Relaxed structures: GeSe2

In GeSe2, a fraction x of the Se atoms was replaced by S. Every composition used one cell of 18 atoms with 12 of these sites, and the atoms and the lattice relaxed.

Ge2Se3S (P1), relaxed in PBE (VASP):
18
Lattice="5.7631 -0.0013 4.4394 5.6528 0.0093 -4.2877 0.0634 11.9376 4.3486" pbc="T T T"
Ge 5.669 0.058 -4.148
Ge 7.016 2.711 -2.064
Se 4.659 3.119 -1.951
Se 6.575 6.469 -0.628
Ge 7.226 8.661 0.08
Se 7.543 2.849 0.27
Se 3.314 7.674 0.786
S 2.427 4.228 0.947
Se 2.012 0.565 1.371
Se 3.768 11.442 1.465
S 6.665 8.942 2.247
Ge 4.431 9.259 2.194
Ge 2.882 5.921 2.377
S 5.318 1.745 3.156
Se 4.877 5.407 3.612
Ge 4.245 3.257 4.442
Se 3.94 9.004 4.528
Se 6.292 10.233 7.341

GeSeS (Cc), relaxed in PBE (VASP):
{"group": "Cc", "cell": {"a": 8.497, "b": 11.403, "c": 12.445, "beta": 108.72}, "sites": [["Ge", "4a", 0.0088, 0.2577, 0.2741], ["Ge", "4a", 0.2378, 0.4849, 0.7241], ["Ge", "4a", 0.359, 0.3705, 0.5025], ["S", "4a", 0.098, 0.1676, 0.1432], ["S", "4a", 0.2357, 0.4702, 0.0475], ["S", "4a", 0.2444, 0.2904, 0.7576], ["Se", "4a", 0.191, 0.197, 0.4553], ["Se", "4a", 0.4701, 0.4156, 0.3525], ["Se", "4a", 0.4743, 0.035, 0.7431]]}

GeS2 (Fdd2), relaxed in PBE (VASP):
{"group": "Fdd2", "cell": {"a": 11.12, "b": 22.976, "c": 8.281}, "sites": [["Ge", "8a", 0, 0, 0.9833], ["Ge", "16b", 0.1121, 0.387, 0.2485], ["S", "16b", 0.044, 0.0721, 0.1576], ["S", "16b", 0.0864, 0.2259, 0.0879], ["S", "16b", 0.0877, 0.1284, 0.7363]]}
